CdNbPd2 (P4/mmm)

This crystal was modelled from MgNbPt2 (P4/mmm) by replacing Mg by Cd, then replacing Pt by Pd.

The geometry is from r2SCAN (500 eV cutoff) under symmetry constraints. Values from the hybrid HSE06, PBEsol and the machine-learned potential SevenNet-0 follow a separate relaxation.

Computing times, on virtual CPUs of a shared AMD EPYC server
Method | k-points | One run
r2SCAN | 13×13×5 | 26 s on 1 CPU
PBEsol | 13×13×5 | 24 s on 1 CPU
r2SCAN+rVV10 | 13×13×5 | 34 s on 1 CPU
HSE06 | 11×11×4 | 27 s on 4 CPUs
SevenNet-0 | n/a | under 1 s on 1 CPU
One run is the wall time to compute the 4-atom cell from scratch, at fixed geometry with those k-points, plus any analysis of its bands, orbitals and charges, which differs between methods.

The Fermi velocity is from interpolated bands, which at times puts it 10 to 20% too low. HSE06 tends to make a metal's bands too wide and its moments too large, so a GGA is often nearer to measurement. The density of states is a broadened average over interpolated bands, and can be 20% or more from the value at the Fermi level itself.

The crystal is tetragonal (P4/mmm). Its primitive cell in fractional coordinates:
a, b, c = 2.878, 2.878, 7.961 Å; α, β, γ = 90°, 90°, 90°
Cd 0 0 0
Nb 0 0 0.5
Pd 0.5 0.5 0.2553
Pd 0.5 0.5 0.7447

At 0 K, r2SCAN finds no imaginary vibration at the zone centre.

Formation energy (eV/atom): r2SCAN gives −0.386, HSE06 gives −0.460, PBEsol gives −0.391, SevenNet-0 gives −0.307
Volume per atom (Å³): r2SCAN gives 16.49, HSE06 gives 16.47, PBEsol gives 16.10, SevenNet-0 gives 17.19
Bulk modulus (GPa): HSE06 gives 155, PBEsol gives 169, SevenNet-0 gives 139
Density of states at E_F (states/eV per atom): r2SCAN gives 0.47, HSE06 gives 0.39, PBEsol gives 0.49
Shear modulus (GPa): HSE06 gives 63, PBEsol gives 68, SevenNet-0 gives 25
Debye temperature from elasticity (K): HSE06 gives 320, PBEsol gives 331, SevenNet-0 gives 205
Highest phonon at Γ (cm⁻¹): r2SCAN gives 217, HSE06 gives 219, PBEsol gives 223, SevenNet-0 gives 151
Mean Fermi velocity (10⁵ m/s): r2SCAN gives 5.5, HSE06 gives 6.5, PBEsol gives 5.4

It has no band gap in r2SCAN, and the states at the Fermi level are mainly Nb d and Pd d. It has none in HSE06 either.